Relaxed structures: Al4Se4TeS

Biaxial strain was applied to Al4Se4TeS in the (100) plane. Positive strain is tensile. Indices refer to the conventional cell of the ordered crystal (Pmm2). The atoms and the rest of the lattice relaxed, so that the only stress is the imposed one.

Al4Se4TeS (Pmm2), relaxed in r2SCAN (VASP):
{"group": "Pmm2", "cell": {"a": 7.136, "b": 7.139, "c": 11.011}, "sites": [["Al", "2e", 0.223, 0, 0.0042], ["Al", "2f", 0.2672, 0.5, 0.5003], ["Al", "2g", 0, 0.2787, 0.2515], ["Al", "2h", 0.5, 0.2346, 0.7532], ["S", "1b", 0, 0.5, 0.6041], ["S", "1d", 0.5, 0.5, 0.8583], ["Se", "2e", 0.252, 0, 0.7863], ["Se", "2f", 0.2549, 0.5, 0.2812], ["Se", "2g", 0, 0.2541, 0.0327], ["Se", "2h", 0.5, 0.2511, 0.5347], ["Te", "1a", 0, 0, 0.3972], ["Te", "1c", 0.5, 0, 0.1509]]}

Al4Se4TeS (Pmm2), -3% biaxial strain in the (100) plane, relaxed in r2SCAN (VASP):
{"group": "Pmm2", "cell": {"a": 6.925, "b": 7.217, "c": 10.681}, "sites": [["Al", "2e", 0.278, 0, 0.7472], ["Al", "2f", 0.2343, 0.5, 0.2454], ["Al", "2g", 0, 0.223, 0.9958], ["Al", "2h", 0.5, 0.2665, 0.4995], ["S", "1c", 0.5, 0, 0.3934], ["S", "1d", 0.5, 0.5, 0.1313], ["Se", "2e", 0.2576, 0, 0.971], ["Se", "2f", 0.2477, 0.5, 0.4686], ["Se", "2g", 0, 0.2508, 0.2184], ["Se", "2h", 0.5, 0.2559, 0.7235], ["Te", "1a", 0, 0, 0.5914], ["Te", "1b", 0, 0.5, 0.8467]]}

Al4Se4TeS (Pmm2), -3% biaxial strain in the (100) plane, relaxed in PBEsol (VASP):
{"group": "Pmm2", "cell": {"a": 6.871, "b": 7.16, "c": 10.588}, "sites": [["Al", "2e", 0.2766, 0, 0.7465], ["Al", "2f", 0.2348, 0.5, 0.2457], ["Al", "2g", 0, 0.2243, 0.9947], ["Al", "2h", 0.5, 0.2664, 0.5007], ["S", "1c", 0.5, 0, 0.3907], ["S", "1d", 0.5, 0.5, 0.1271], ["Se", "2e", 0.2615, 0, 0.9729], ["Se", "2f", 0.2434, 0.5, 0.4715], ["Se", "2g", 0, 0.2469, 0.2204], ["Se", "2h", 0.5, 0.2603, 0.7269], ["Te", "1a", 0, 0, 0.5852], ["Te", "1b", 0, 0.5, 0.8402]]}

Al4Se4TeS (Pmm2), -1.5% biaxial strain in the (100) plane, relaxed in r2SCAN (VASP):
{"group": "Pmm2", "cell": {"a": 7.032, "b": 7.174, "c": 10.846}, "sites": [["Al", "2e", 0.2784, 0, 0.7479], ["Al", "2f", 0.2344, 0.5, 0.2461], ["Al", "2g", 0, 0.223, 0.9957], ["Al", "2h", 0.5, 0.2669, 0.4997], ["S", "1c", 0.5, 0, 0.3948], ["S", "1d", 0.5, 0.5, 0.1366], ["Se", "2e", 0.2559, 0, 0.9691], ["Se", "2f", 0.2493, 0.5, 0.4669], ["Se", "2g", 0, 0.2514, 0.216], ["Se", "2h", 0.5, 0.2555, 0.7212], ["Te", "1a", 0, 0, 0.5972], ["Te", "1b", 0, 0.5, 0.8478]]}

Al4Se4TeS (Pmm2), -1.5% biaxial strain in the (100) plane, relaxed in PBEsol (VASP):
{"group": "Pmm2", "cell": {"a": 6.977, "b": 7.116, "c": 10.751}, "sites": [["Al", "2e", 0.2772, 0, 0.7473], ["Al", "2f", 0.2348, 0.5, 0.2465], ["Al", "2g", 0, 0.2244, 0.9945], ["Al", "2h", 0.5, 0.2668, 0.5009], ["S", "1c", 0.5, 0, 0.3921], ["S", "1d", 0.5, 0.5, 0.1328], ["Se", "2e", 0.2598, 0, 0.971], ["Se", "2f", 0.2449, 0.5, 0.4698], ["Se", "2g", 0, 0.2475, 0.2176], ["Se", "2h", 0.5, 0.26, 0.7245], ["Te", "1a", 0, 0, 0.5915], ["Te", "1b", 0, 0.5, 0.8411]]}

Al4Se4TeS (Pmm2), +1.5% biaxial strain in the (100) plane, relaxed in r2SCAN (VASP):
{"group": "Pmm2", "cell": {"a": 7.102, "b": 7.246, "c": 11.177}, "sites": [["Al", "2e", 0.223, 0, 0.0042], ["Al", "2f", 0.2674, 0.5, 0.5002], ["Al", "2g", 0, 0.279, 0.2508], ["Al", "2h", 0.5, 0.2349, 0.7526], ["S", "1b", 0, 0.5, 0.6029], ["S", "1d", 0.5, 0.5, 0.8535], ["Se", "2e", 0.2527, 0, 0.7885], ["Se", "2f", 0.2542, 0.5, 0.2833], ["Se", "2g", 0, 0.2521, 0.0343], ["Se", "2h", 0.5, 0.2531, 0.5364], ["Te", "1a", 0, 0, 0.3916], ["Te", "1c", 0.5, 0, 0.1495]]}

Al4Se4TeS (Pmm2), +1.5% biaxial strain in the (100) plane, relaxed in PBEsol (VASP):
{"group": "Pmm2", "cell": {"a": 7.044, "b": 7.19, "c": 11.079}, "sites": [["Al", "2e", 0.2245, 0, 0.0057], ["Al", "2f", 0.2674, 0.5, 0.499], ["Al", "2g", 0, 0.2781, 0.2509], ["Al", "2h", 0.5, 0.2351, 0.7524], ["S", "1b", 0, 0.5, 0.6053], ["S", "1d", 0.5, 0.5, 0.8572], ["Se", "2e", 0.249, 0, 0.7874], ["Se", "2f", 0.2588, 0.5, 0.2802], ["Se", "2g", 0, 0.256, 0.0323], ["Se", "2h", 0.5, 0.2488, 0.5337], ["Te", "1a", 0, 0, 0.3962], ["Te", "1c", 0.5, 0, 0.1563]]}

Al4Se4TeS (Pmm2), +3% biaxial strain in the (100) plane, relaxed in r2SCAN (VASP):
{"group": "Pmm2", "cell": {"a": 7.072, "b": 7.353, "c": 11.342}, "sites": [["Al", "2e", 0.223, 0, 0.0042], ["Al", "2f", 0.2676, 0.5, 0.5002], ["Al", "2g", 0, 0.2793, 0.2502], ["Al", "2h", 0.5, 0.2352, 0.7522], ["S", "1b", 0, 0.5, 0.6017], ["S", "1d", 0.5, 0.5, 0.8491], ["Se", "2e", 0.2534, 0, 0.7906], ["Se", "2f", 0.2535, 0.5, 0.2854], ["Se", "2g", 0, 0.2499, 0.0359], ["Se", "2h", 0.5, 0.2553, 0.538], ["Te", "1a", 0, 0, 0.3863], ["Te", "1c", 0.5, 0, 0.148]]}

Al4Se4TeS (Pmm2), +3% biaxial strain in the (100) plane, relaxed in PBEsol (VASP):
{"group": "Pmm2", "cell": {"a": 7.013, "b": 7.296, "c": 11.242}, "sites": [["Al", "2e", 0.2245, 0, 0.0057], ["Al", "2f", 0.2675, 0.5, 0.4992], ["Al", "2g", 0, 0.2785, 0.2501], ["Al", "2h", 0.5, 0.2353, 0.7519], ["S", "1b", 0, 0.5, 0.6045], ["S", "1d", 0.5, 0.5, 0.8524], ["Se", "2e", 0.2498, 0, 0.7896], ["Se", "2f", 0.2579, 0.5, 0.2826], ["Se", "2g", 0, 0.2538, 0.0338], ["Se", "2h", 0.5, 0.251, 0.5354], ["Te", "1a", 0, 0, 0.3903], ["Te", "1c", 0.5, 0, 0.1548]]}

Al4Se4TeS (Pmm2), +3% biaxial strain in the (100) plane, other dimensions held, relaxed in r2SCAN (VASP):
{"group": "Pmm2", "cell": {"a": 7.136, "b": 7.353, "c": 11.342}, "sites": [["Al", "2e", 0.2227, 0, 0.0043], ["Al", "2f", 0.2676, 0.5, 0.5002], ["Al", "2g", 0, 0.2795, 0.2506], ["Al", "2h", 0.5, 0.2351, 0.7525], ["S", "1b", 0, 0.5, 0.6001], ["S", "1d", 0.5, 0.5, 0.8494], ["Se", "2e", 0.2548, 0, 0.7906], ["Se", "2f", 0.2522, 0.5, 0.2853], ["Se", "2g", 0, 0.2491, 0.0362], ["Se", "2h", 0.5, 0.2561, 0.5382], ["Te", "1a", 0, 0, 0.3866], ["Te", "1c", 0.5, 0, 0.1465]]}

Al4Se4TeS (Pmm2), +3% biaxial strain in the (100) plane, other dimensions held, relaxed in PBEsol (VASP):
{"group": "Pmm2", "cell": {"a": 7.078, "b": 7.296, "c": 11.242}, "sites": [["Al", "2e", 0.2241, 0, 0.0057], ["Al", "2f", 0.2675, 0.5, 0.4992], ["Al", "2g", 0, 0.2787, 0.2505], ["Al", "2h", 0.5, 0.2352, 0.7523], ["S", "1b", 0, 0.5, 0.6029], ["S", "1d", 0.5, 0.5, 0.8527], ["Se", "2e", 0.2512, 0, 0.7895], ["Se", "2f", 0.2566, 0.5, 0.2825], ["Se", "2g", 0, 0.253, 0.0341], ["Se", "2h", 0.5, 0.2519, 0.5357], ["Te", "1a", 0, 0, 0.3906], ["Te", "1c", 0.5, 0, 0.153]]}
